Relaxed structures: Sn2Si3Ge5

In Sn2Si3Ge5, every Sn atom was replaced by Zr, Hf or Pb. Each began in the structure of Sn2Si3Ge5, and the atoms and the lattice relaxed within its symmetry.

Pb2Si3Ge5 (R3m), held on the lattice of Sn2Si3Ge5, relaxed in PBE (VASP):
{"group": "R3m", "cell": {"a": 4.129, "c": 50.778}, "sites": [["Ge", "3a", 0, 0, 0.159], ["Ge", "3a", 0, 0, 0.3413], ["Ge", "3a", 0, 0, 0.5529], ["Ge", "3a", 0, 0, 0.7507], ["Ge", "3a", 0, 0, 0.9473], ["Pb", "3a", 0, 0, 0.3949], ["Pb", "3a", 0, 0, 0.8033], ["Si", "3a", 0, 0, 0.2057], ["Si", "3a", 0, 0, 0.6002], ["Si", "3a", 0, 0, 0.9946]]}
